Cu2HfZr3 (Cm)

This crystal was derived from CuZr2 (C2/m) by replacing 25% of the Zr by Hf in an ordered pattern.

How was it computed?
PBEsol: plane-wave DFT, gave the structure
SevenNet-l3i5: machine-learned potential, relaxed for itself

Computing times, on virtual CPUs of a shared Intel Xeon (Granite Rapids) server
Method | k-points | One run
PBEsol | 11×11×11 | 5.9 min on 2 CPUs
r2SCAN | 11×11×11 | 4.9 min on 2 CPUs
SevenNet-l3i5 | n/a | under 1 s on 1 CPU
One run is the wall time to compute the 6-atom cell from scratch, at fixed geometry with those k-points, plus any analysis of its bands, orbitals and charges, which differs between methods.

The density of states is a broadened average over interpolated bands, and can be 20% or more from the value at the Fermi level itself.

Where are the atoms?
The crystal is monoclinic (Cm). Its primitive cell in fractional coordinates:
a, b, c = 3.2, 5.446, 6.94 Å; α, β, γ = 80.12°, 103.33°, 107.09°
Cu 0.6336 0.1161 0.1511
Cu 0.365 0.8789 0.8512
Hf 0.9234 0.6878 0.159
Zr 0.0775 0.3129 0.842
Zr 0.3423 0.2439 0.4407
Zr 0.6582 0.7604 0.556

What is known of its stability?
At 0 K, SevenNet-l3i5 finds no imaginary vibration in a supercell of 12 atoms.

What does the calculation predict?
Method | Formation energy (eV/atom) | Volume per atom (Å³) | Bulk modulus (GPa) | Density of states within 0.4 eV of E_F (states/eV per atom)
PBEsol | −0.086 | 18.64 | n/a | 1.00
SevenNet-l3i5 | −0.095 | 19.52 | 90 | n/a

It has no band gap in PBEsol.